Relaxed structures: Ti2V2Si2C

Hydrostatic pressure was applied to Ti2V2Si2C. The atoms and the lattice relaxed at each pressure.

Ti2V2Si2C (Cm), at 3 GPa, relaxed in r2SCAN (VASP):
{"group": "Cm", "cell": {"a": 9.953, "b": 2.971, "c": 7.212, "beta": 121.25}, "sites": [["C", "2a", 0.209, 0, 0.7255], ["Si", "2a", 0.0823, 0, 0.0367], ["Si", "2a", 0.334, 0.5, 0.3588], ["Ti", "2a", 0.0583, 0.5, 0.7073], ["Ti", "2a", 0.3666, 0, 0.07], ["V", "2a", 0.1232, 0, 0.4003], ["V", "2a", 0.3265, 0.5, 0.7013]]}

Ti2V2Si2C (Cm), at 3 GPa, relaxed in PBEsol (GPAW):
{"group": "Cm", "cell": {"a": 9.887, "b": 2.951, "c": 7.177, "beta": 121.07}, "sites": [["C", "2a", 0.209, 0, 0.7266], ["Si", "2a", 0.0834, 0, 0.0371], ["Si", "2a", 0.3342, 0.5, 0.3581], ["Ti", "2a", 0.0582, 0.5, 0.7076], ["Ti", "2a", 0.366, 0, 0.0681], ["V", "2a", 0.1217, 0, 0.4005], ["V", "2a", 0.3274, 0.5, 0.7019]]}

Ti2V2Si2C (Cm), at 6 GPa, relaxed in r2SCAN (VASP):
{"group": "Cm", "cell": {"a": 9.9, "b": 2.958, "c": 7.19, "beta": 121.74}, "sites": [["C", "2a", 0.2094, 0, 0.727], ["Si", "2a", 0.0846, 0, 0.0378], ["Si", "2a", 0.3316, 0.5, 0.356], ["Ti", "2a", 0.0571, 0.5, 0.7059], ["Ti", "2a", 0.3684, 0, 0.0721], ["V", "2a", 0.1221, 0, 0.4], ["V", "2a", 0.3268, 0.5, 0.7011]]}

Ti2V2Si2C (Cm), at 6 GPa, relaxed in PBEsol (GPAW):
{"group": "Cm", "cell": {"a": 9.832, "b": 2.937, "c": 7.148, "beta": 121.34}, "sites": [["C", "2a", 0.2091, 0, 0.7276], ["Si", "2a", 0.085, 0, 0.0377], ["Si", "2a", 0.3328, 0.5, 0.3565], ["Ti", "2a", 0.0571, 0.5, 0.7066], ["Ti", "2a", 0.3675, 0, 0.0696], ["V", "2a", 0.1209, 0, 0.4002], ["V", "2a", 0.3276, 0.5, 0.7018]]}

Ti2V2Si2C (Cm), at 9 GPa, relaxed in r2SCAN (VASP):
{"group": "Cm", "cell": {"a": 9.848, "b": 2.946, "c": 7.164, "beta": 122.03}, "sites": [["C", "2a", 0.2095, 0, 0.7281], ["Si", "2a", 0.0863, 0, 0.0385], ["Si", "2a", 0.33, 0.5, 0.3541], ["Ti", "2a", 0.056, 0.5, 0.7049], ["Ti", "2a", 0.3698, 0, 0.0735], ["V", "2a", 0.1214, 0, 0.3998], ["V", "2a", 0.3271, 0.5, 0.7011]]}

Ti2V2Si2C (Cm), at 9 GPa, relaxed in PBEsol (GPAW):
{"group": "Cm", "cell": {"a": 9.783, "b": 2.925, "c": 7.122, "beta": 121.58}, "sites": [["C", "2a", 0.2091, 0, 0.7284], ["Si", "2a", 0.0864, 0, 0.0382], ["Si", "2a", 0.3316, 0.5, 0.355], ["Ti", "2a", 0.0561, 0.5, 0.7057], ["Ti", "2a", 0.3687, 0, 0.071], ["V", "2a", 0.1203, 0, 0.3999], ["V", "2a", 0.3279, 0.5, 0.7018]]}

Ti2V2Si2C (Cm), at 12 GPa, relaxed in r2SCAN (VASP):
{"group": "Cm", "cell": {"a": 9.8, "b": 2.934, "c": 7.137, "beta": 122.23}, "sites": [["C", "2a", 0.2095, 0, 0.729], ["Si", "2a", 0.0876, 0, 0.039], ["Si", "2a", 0.3288, 0.5, 0.3526], ["Ti", "2a", 0.055, 0.5, 0.704], ["Ti", "2a", 0.3709, 0, 0.0746], ["V", "2a", 0.1209, 0, 0.3997], ["V", "2a", 0.3273, 0.5, 0.7011]]}

Ti2V2Si2C (Cm), at 12 GPa, relaxed in PBEsol (GPAW):
{"group": "Cm", "cell": {"a": 9.736, "b": 2.913, "c": 7.095, "beta": 121.76}, "sites": [["C", "2a", 0.2091, 0, 0.7292], ["Si", "2a", 0.0875, 0, 0.0386], ["Si", "2a", 0.3306, 0.5, 0.3538], ["Ti", "2a", 0.0551, 0.5, 0.7049], ["Ti", "2a", 0.3698, 0, 0.0721], ["V", "2a", 0.1199, 0, 0.3996], ["V", "2a", 0.3281, 0.5, 0.7018]]}
